Relaxed structures: Cu2CdSiTe4

In Cu2CdSiTe4, one Te atom in 16 was replaced by Cl, Ge or Sn. All runs used one cell of 32 atoms, in which the atoms and the lattice relaxed.

Cu2CdSiTe4 (I-42m), relaxed in r2SCAN+D3(BJ):
{"group": "I-42m", "cell": {"a": 6.113, "c": 11.764}, "sites": [["Cd", "2a", 0, 0, 0], ["Cu", "4d", 0, 0.5, 0.25], ["Si", "2b", 0, 0, 0.5], ["Te", "8i", 0.2298, 0.2298, 0.6347]]}

Cu2CdSiTe4 (I-42m), relaxed in revPBE0:
{"group": "I-42m", "cell": {"a": 6.2, "c": 11.987}, "sites": [["Cd", "2a", 0, 0, 0], ["Cu", "4d", 0, 0.5, 0.25], ["Si", "2b", 0, 0, 0.5], ["Te", "8i", 0.2274, 0.2274, 0.6319]]}

Cl substituting for Te in Cu2CdSiTe4 (I-42m), 1 in 16, spin-polarized, relaxed in r2SCAN:
32
Lattice="6.1548 -6.1548 -0.1025 -6.0942 -6.0942 0 0.1295 -6.2237 -11.9927" pbc="T T T"
Si -2.89 -9.298 -11.935
Cd 0.122 -6.217 -11.948
Te -1.437 -14.015 -10.487
Te 1.826 -10.751 -10.487
Te -4.323 -10.687 -10.326
Te -1.501 -7.865 -10.326
Cu 0.181 -15.412 -9.057
Cu -2.828 -12.38 -9.106
Cu 3.224 -12.37 -9.057
Cu 0.191 -9.361 -9.106
Cl 1.79 -7.885 -7.96
Te 1.517 -13.705 -7.668
Te 4.864 -10.958 -7.688
Te -1.323 -10.866 -7.653
Cd 3.164 -9.258 -6.215
Si 0.09 -12.278 -6.084
Cd -2.965 -9.223 -5.968
Si 0.063 -6.157 -5.883
Te 1.447 -10.776 -4.522
Te 4.681 -7.541 -4.522
Te -1.439 -7.486 -4.314
Te 1.392 -4.655 -4.314
Cu 0.027 -9.175 -3.052
Cu 3.081 -6.121 -3.052
Cu -3.112 -6.038 -2.985
Cu -0.056 -2.982 -2.985
Te -1.594 -10.594 -1.662
Te 1.739 -7.834 -1.675
Te -4.466 -7.723 -1.603
Te -1.64 -4.454 -1.593
Si -3.012 -9.176 -0.07
Cd 0.07 -6.164 -0.12

Cl substituting for Te in Cu2CdSiTe4 (I-42m), 1 in 16, spin-polarized, relaxed in PBEsol:
32
Lattice="6.0949 -6.0949 -0.0914 -6.0398 -6.0398 0 0.116 -6.1558 -11.8708" pbc="T T T"
Si -2.873 -9.207 -11.812
Cd 0.113 -6.153 -11.832
Te -1.436 -13.862 -10.353
Te 1.782 -10.644 -10.353
Te -4.307 -10.591 -10.205
Te -1.489 -7.773 -10.205
Cu 0.159 -15.262 -8.956
Cu -2.844 -12.272 -8.982
Cu 3.182 -12.239 -8.956
Cu 0.192 -9.235 -8.982
Cl 1.747 -7.787 -7.865
Te 1.505 -13.585 -7.598
Te 4.809 -10.849 -7.608
Te -1.332 -10.748 -7.59
Cd 3.138 -9.177 -6.13
Si 0.079 -12.158 -6.02
Cd -2.944 -9.135 -5.894
Si 0.114 -6.154 -5.871
Te 1.425 -10.657 -4.451
Te 4.617 -7.465 -4.451
Te -1.434 -7.409 -4.269
Te 1.369 -4.605 -4.269
Cu 0.009 -9.076 -3.017
Cu -3.09 -5.974 -2.961
Cu 3.036 -6.049 -3.017
Cu -0.066 -2.95 -2.961
Te -1.572 -10.508 -1.652
Te 1.713 -7.753 -1.667
Te -4.431 -7.649 -1.611
Te -1.611 -4.429 -1.595
Si -2.986 -9.093 -0.063
Cd 0.069 -6.109 -0.107

Cl substituting for Te in Cu2CdSiTe4 (I-42m), 1 in 16, spin-polarized, relaxed in r2SCAN+D3(BJ):
32
Lattice="6.114 -6.114 -0.1006 -6.0564 -6.0564 0 0.1262 -6.1826 -11.9122" pbc="T T T"
Si -2.872 -9.241 -11.852
Cd 0.121 -6.177 -11.867
Te -1.433 -13.919 -10.413
Te 1.806 -10.68 -10.413
Te -4.301 -10.62 -10.252
Te -1.492 -7.812 -10.252
Cu 0.176 -15.31 -8.996
Cu -2.824 -12.305 -9.032
Cu 3.197 -12.288 -8.996
Cu 0.192 -9.289 -9.032
Cl 1.767 -7.823 -7.903
Te 1.507 -13.62 -7.615
Te 4.836 -10.892 -7.64
Te -1.319 -10.794 -7.604
Cd 3.145 -9.201 -6.179
Si 0.087 -12.2 -6.042
Cd -2.945 -9.168 -5.925
Si 0.076 -6.132 -5.853
Te 1.435 -10.698 -4.492
Te 4.642 -7.491 -4.492
Te -1.433 -7.438 -4.286
Te 1.381 -4.624 -4.286
Cu 0.023 -9.115 -3.03
Cu 3.058 -6.08 -3.03
Cu -3.096 -5.996 -2.968
Cu -0.061 -2.961 -2.968
Te -1.583 -10.53 -1.65
Te 1.728 -7.784 -1.664
Te -4.441 -7.672 -1.598
Te -1.626 -4.43 -1.585
Si -2.995 -9.118 -0.07
Cd 0.07 -6.127 -0.119

Cl substituting for Te in Cu2CdSiTe4 (I-42m), 1 in 16, spin-polarized, relaxed in HSE06:
32
Lattice="6.1793 -6.1793 -0.1009 -6.1103 -6.1103 0 0.1321 -6.2424 -12.0482" pbc="T T T"
Si -2.898 -9.323 -11.995
Cd 0.124 -6.234 -12.004
Te -1.441 -14.067 -10.562
Te 1.847 -10.78 -10.562
Te -4.319 -10.708 -10.401
Te -1.513 -7.901 -10.401
Cu 0.192 -15.458 -9.105
Cu -2.832 -12.427 -9.145
Cu 3.237 -12.413 -9.105
Cu 0.207 -9.388 -9.145
Cl 1.809 -7.92 -7.948
Te 1.513 -13.733 -7.68
Te 4.882 -10.992 -7.707
Te -1.32 -10.9 -7.663
Cd 3.186 -9.297 -6.226
Si 0.092 -12.312 -6.114
Cd -2.982 -9.238 -5.997
Si 0.04 -6.15 -5.905
Te 1.455 -10.832 -4.563
Te 4.721 -7.565 -4.563
Te -1.43 -7.508 -4.353
Te 1.398 -4.68 -4.353
Cu 0.039 -9.212 -3.07
Cu 3.102 -6.15 -3.07
Cu -3.115 -6.064 -2.995
Cu -0.047 -2.995 -2.995
Te 1.757 -7.868 -1.658
Te -1.603 -10.618 -1.647
Te -4.464 -7.756 -1.579
Te -1.654 -4.457 -1.578
Si -3.015 -9.206 -0.072
Cd 0.071 -6.181 -0.124

Cl substituting for Te in Cu2CdSiTe4 (I-42m), 1 in 16, spin-polarized, relaxed in revPBE0:
32
Lattice="6.22 -6.22 -0.1054 -6.1474 -6.1474 0 0.1382 -6.2855 -12.139" pbc="T T T"
Si -2.914 -9.381 -12.089
Cd 0.127 -6.274 -12.092
Te -1.442 -14.167 -10.655
Te 1.872 -10.853 -10.655
Te -4.335 -10.773 -10.489
Te -1.522 -7.96 -10.489
Cu 0.203 -15.561 -9.174
Cu -2.824 -12.499 -9.233
Cu 3.266 -12.498 -9.174
Cu 0.204 -9.471 -9.233
Cl 1.838 -7.985 -8.008
Te 4.918 -11.065 -7.758
Te 1.522 -13.816 -7.732
Te -1.322 -10.973 -7.712
Cd 3.211 -9.358 -6.274
Si 0.096 -12.391 -6.161
Cd -3.001 -9.294 -6.042
Si 0.026 -6.174 -5.936
Te 1.466 -10.908 -4.607
Te 4.761 -7.613 -4.607
Te -1.436 -7.553 -4.39
Te 1.406 -4.712 -4.39
Cu 0.044 -9.273 -3.096
Cu 3.125 -6.191 -3.096
Cu -3.133 -6.104 -3.013
Cu -0.043 -3.014 -3.013
Te -1.616 -10.679 -1.655
Te 1.772 -7.919 -1.667
Te -4.489 -7.806 -1.579
Te -1.67 -4.478 -1.581
Si -3.032 -9.263 -0.075
Cd 0.072 -6.219 -0.129

Ge substituting for Te in Cu2CdSiTe4 (I-42m), 1 in 16, relaxed in r2SCAN:
32
Lattice="6.1233 -6.1233 -0.0316 -6.0945 -6.0945 0 0.0447 -6.1392 -11.8595" pbc="T T T"
Si -2.98 -9.209 -11.821
Cd 0.057 -6.152 -11.814
Te -1.59 -13.889 -10.28
Te 1.7 -10.599 -10.28
Te -4.391 -10.62 -10.187
Te -1.57 -7.798 -10.187
Cu 0.045 -15.316 -8.909
Cu 3.127 -12.234 -8.909
Cu -3.059 -12.341 -8.785
Cu 0.152 -9.13 -8.785
Ge 1.386 -7.48 -7.637
Te 1.445 -13.634 -7.548
Te 4.765 -10.859 -7.525
Te -1.378 -10.811 -7.523
Cd 2.977 -9.071 -6.19
Si 0.137 -6.231 -6.014
Si 0.042 -12.232 -5.945
Cd -3.03 -9.159 -5.892
Te 1.451 -10.776 -4.409
Te 4.681 -7.546 -4.409
Te -1.368 -7.498 -4.346
Te 1.403 -4.727 -4.346
Cu 0.02 -9.178 -2.998
Cu -3.039 -6.083 -3.002
Cu 3.084 -6.114 -2.998
Cu -0.011 -3.056 -3.002
Te -1.609 -10.58 -1.595
Te 1.695 -7.789 -1.614
Te -4.456 -7.733 -1.622
Te -1.635 -4.459 -1.591
Si -3.036 -9.153 -0.028
Cd 0.037 -6.131 -0.035

Ge substituting for Te in Cu2CdSiTe4 (I-42m), 1 in 16, relaxed in PBEsol:
32
Lattice="6.0653 -6.0653 -0.0307 -6.0404 -6.0404 0 0.0419 -6.0823 -11.7679" pbc="T T T"
Si -2.962 -9.119 -11.726
Cd 0.054 -6.095 -11.717
Te -1.563 -13.758 -10.186
Te 1.677 -10.518 -10.186
Te -4.361 -10.536 -10.088
Te -1.545 -7.72 -10.088
Cu 0.041 -15.181 -8.833
Cu 3.1 -12.121 -8.833
Cu -3.005 -12.222 -8.736
Cu 0.141 -9.076 -8.736
Ge 1.382 -7.422 -7.619
Te 1.435 -13.516 -7.506
Te -1.383 -10.698 -7.471
Te 4.706 -10.747 -7.462
Cd 2.935 -8.976 -6.132
Si 0.145 -6.185 -5.972
Si 0.037 -12.118 -5.896
Cd -3.01 -9.07 -5.844
Te 1.443 -10.662 -4.36
Te 4.622 -7.484 -4.36
Te -1.367 -7.432 -4.301
Te 1.391 -4.673 -4.301
Cu 0.012 -9.092 -2.974
Cu 3.052 -6.052 -2.974
Cu -3.014 -6.024 -2.976
Cu -0.016 -3.026 -2.976
Te -1.586 -10.495 -1.594
Te -4.43 -7.651 -1.626
Te 1.666 -7.706 -1.622
Te -1.616 -4.425 -1.59
Si -3.013 -9.068 -0.029
Cd 0.034 -6.074 -0.037

Ge substituting for Te in Cu2CdSiTe4 (I-42m), 1 in 16, relaxed in r2SCAN+D3(BJ):
32
Lattice="6.0878 -6.0878 -0.032 -6.0584 -6.0584 0 0.0455 -6.1039 -11.7752" pbc="T T T"
Si -2.961 -9.156 -11.733
Cd 0.06 -6.118 -11.73
Te -1.577 -13.806 -10.205
Te 1.69 -10.54 -10.205
Te -4.365 -10.561 -10.109
Te -1.556 -7.752 -10.109
Cu 0.045 -15.227 -8.846
Cu 3.11 -12.162 -8.846
Cu -3.033 -12.269 -8.725
Cu 0.153 -9.084 -8.725
Ge 1.377 -7.435 -7.59
Te 1.439 -13.556 -7.498
Te 4.734 -10.793 -7.467
Te -1.372 -10.745 -7.471
Cd 2.954 -9.013 -6.152
Si 0.138 -6.196 -5.972
Si 0.043 -12.16 -5.903
Cd -3.012 -9.105 -5.85
Te 1.447 -10.707 -4.379
Te 4.649 -7.506 -4.379
Te -1.36 -7.455 -4.312
Te 1.396 -4.699 -4.312
Cu 0.021 -9.126 -2.976
Cu 3.068 -6.079 -2.976
Cu -3.021 -6.045 -2.982
Cu -0.013 -3.038 -2.982
Te -1.595 -10.522 -1.584
Te -4.431 -7.685 -1.616
Te 1.685 -7.744 -1.604
Te -1.623 -4.435 -1.58
Si -3.019 -9.098 -0.03
Cd 0.039 -6.097 -0.036

Ge substituting for Te in Cu2CdSiTe4 (I-42m), 1 in 16, relaxed in HSE06:
32
Lattice="6.1392 -6.1392 -0.0426 -6.1102 -6.1102 0 0.0554 -6.1656 -11.9251" pbc="T T T"
Si -2.97 -9.25 -11.887
Cd 0.068 -6.178 -11.883
Te -1.593 -13.942 -10.371
Te 1.722 -10.627 -10.371
Te -4.384 -10.648 -10.274
Te -1.572 -7.837 -10.274
Cu 0.064 -15.355 -8.976
Cu 3.134 -12.284 -8.976
Cu -3.045 -12.376 -8.862
Cu 0.156 -9.175 -8.862
Ge 1.382 -7.492 -7.66
Te 1.443 -13.663 -7.572
Te 4.811 -10.921 -7.587
Te -1.373 -10.847 -7.547
Cd 3.043 -9.153 -6.216
Si 0.043 -12.264 -5.986
Si 0.137 -6.247 -6.02
Cd -3.035 -9.185 -5.92
Te 1.44 -10.806 -4.463
Te 4.696 -7.55 -4.463
Te -1.367 -7.51 -4.381
Te 1.4 -4.743 -4.381
Cu 0.018 -9.201 -3.011
Cu -3.052 -6.095 -3.02
Cu 3.091 -6.129 -3.011
Cu -0.015 -3.058 -3.02
Te -1.623 -10.597 -1.583
Te -4.461 -7.759 -1.61
Te 1.71 -7.821 -1.597
Te -1.646 -4.464 -1.58
Si -3.046 -9.174 -0.036
Cd 0.036 -6.146 -0.043

Sn substituting for Te in Cu2CdSiTe4 (I-42m), 1 in 16, relaxed in r2SCAN:
32
Lattice="6.1491 -6.1491 -0.0362 -6.1114 -6.1114 0 0.0535 -6.165 -11.9469" pbc="T T T"
Si 3.135 -15.358 -11.979
Cd 0.05 -6.162 -11.886
Te -1.529 -13.966 -10.39
Te 1.743 -10.694 -10.39
Te -4.388 -10.638 -10.287
Te -1.585 -7.835 -10.287
Cu 0.078 -15.386 -8.961
Cu -2.91 -12.291 -9.011
Cu 3.163 -12.301 -8.961
Cu 0.068 -9.312 -9.011
Sn 1.47 -7.582 -7.75
Te 1.451 -13.674 -7.603
Te 4.801 -10.912 -7.576
Te -1.384 -10.839 -7.537
Cd 3.093 -9.205 -6.104
Si 0.054 -12.276 -5.978
Si 0.111 -6.222 -5.985
Cd -3.056 -9.167 -5.923
Te 1.44 -10.827 -4.406
Te 4.716 -7.551 -4.406
Te -1.407 -7.506 -4.348
Te 1.394 -4.704 -4.348
Cu -0.005 -9.202 -3.028
Cu -3.068 -6.098 -2.979
Cu 3.09 -6.107 -3.028
Cu -0.014 -3.044 -2.979
Te 1.694 -7.805 -1.68
Te -1.614 -10.609 -1.602
Te -4.475 -7.748 -1.591
Te -1.656 -4.455 -1.595
Cd 0.039 -6.151 -0.089
Si -3.039 -9.183 -0.03

Sn substituting for Te in Cu2CdSiTe4 (I-42m), 1 in 16, relaxed in PBEsol:
32
Lattice="6.0873 -6.0873 -0.0367 -6.0564 -6.0564 0 0.0505 -6.1069 -11.856" pbc="T T T"
Si 3.093 -15.206 -11.886
Cd 0.048 -6.104 -11.786
Te -1.5 -13.833 -10.299
Te 1.72 -10.613 -10.299
Te -4.354 -10.554 -10.188
Te -1.559 -7.759 -10.188
Cu -2.861 -12.176 -8.954
Cu 0.063 -9.252 -8.954
Cu 0.074 -15.249 -8.888
Cu 3.136 -12.187 -8.888
Sn 1.455 -7.511 -7.73
Te 1.439 -13.551 -7.565
Te 4.739 -10.796 -7.521
Te -1.389 -10.724 -7.485
Cd 3.047 -9.104 -6.055
Si 0.047 -12.16 -5.931
Cd -3.036 -9.077 -5.878
Si 0.116 -6.172 -5.94
Te 1.427 -10.706 -4.359
Te 4.65 -7.483 -4.359
Te -1.411 -7.437 -4.303
Te 1.381 -4.645 -4.303
Cu -0.019 -9.111 -3.004
Cu -3.046 -6.034 -2.953
Cu 3.055 -6.038 -3.004
Cu -0.023 -3.01 -2.953
Te 1.665 -7.722 -1.694
Te -1.593 -10.52 -1.601
Te -4.45 -7.662 -1.596
Te -1.635 -4.421 -1.594
Cd 0.038 -6.094 -0.094
Si -3.017 -9.096 -0.032

Sn substituting for Te in Cu2CdSiTe4 (I-42m), 1 in 16, relaxed in r2SCAN+D3(BJ):
32
Lattice="6.1105 -6.1105 -0.0396 -6.0729 -6.0729 0 0.0567 -6.1296 -11.8703" pbc="T T T"
Si 3.121 -15.267 -11.903
Cd 0.053 -6.126 -11.807
Te -1.511 -13.879 -10.326
Te 1.733 -10.635 -10.326
Te -4.356 -10.578 -10.215
Te -1.568 -7.789 -10.215
Cu -2.883 -12.22 -8.952
Cu 0.074 -9.263 -8.952
Cu 0.082 -15.293 -8.909
Cu 3.147 -12.228 -8.909
Sn 1.464 -7.537 -7.703
Te 1.445 -13.591 -7.561
Te -1.377 -10.769 -7.49
Te 4.773 -10.846 -7.534
Cd 3.079 -9.152 -6.07
Si 0.055 -12.201 -5.944
Cd -3.036 -9.11 -5.887
Si 0.114 -6.187 -5.946
Te 1.431 -10.753 -4.38
Te 4.68 -7.504 -4.38
Te -1.403 -7.458 -4.318
Te 1.385 -4.67 -4.318
Cu -0.008 -9.144 -3.01
Cu -3.051 -6.055 -2.96
Cu 3.071 -6.065 -3.01
Cu -0.018 -3.022 -2.96
Te 1.686 -7.759 -1.678
Te -1.602 -10.544 -1.594
Te -4.451 -7.695 -1.586
Te -1.643 -4.43 -1.586
Cd 0.044 -6.117 -0.097
Si -3.022 -9.124 -0.032

Sn substituting for Te in Cu2CdSiTe4 (I-42m), 1 in 16, relaxed in HSE06:
32
Lattice="6.1722 -6.1722 -0.0288 -6.0941 -6.0941 0 0.0663 -6.1604 -12.0607" pbc="T T T"
Cd 0.068 -6.163 -12.024
Te -1.489 -13.986 -10.501
Te 1.798 -10.699 -10.501
Te -4.371 -10.597 -10.43
Te -1.591 -7.818 -10.43
Cu -2.824 -12.229 -9.189
Cu 0.041 -9.365 -9.189
Cu 0.127 -15.392 -9.02
Cu 3.204 -12.315 -9.02
Sn 1.488 -7.582 -7.824
Te 1.476 -13.664 -7.627
Te 4.848 -10.942 -7.597
Te -1.358 -10.83 -7.557
Cd 3.118 -9.212 -6.15
Si 0.088 -12.276 -6.01
Cd -3.054 -9.134 -5.95
Si 0.132 -6.226 -6.024
Te 1.47 -10.844 -4.45
Te 4.75 -7.564 -4.45
Te -1.369 -7.499 -4.394
Te 1.404 -4.725 -4.394
Cu 0.026 -9.206 -3.048
Cu -3.049 -6.093 -3.008
Cu 3.112 -6.12 -3.048
Cu -0.001 -3.045 -3.008
Te 1.724 -7.818 -1.652
Te -1.59 -10.598 -1.582
Te -4.431 -7.758 -1.573
Te -1.655 -4.439 -1.58
Cd 0.05 -6.144 -0.086
Si -3.007 -9.181 -0.026
Si 3.109 -9.203 -0.032
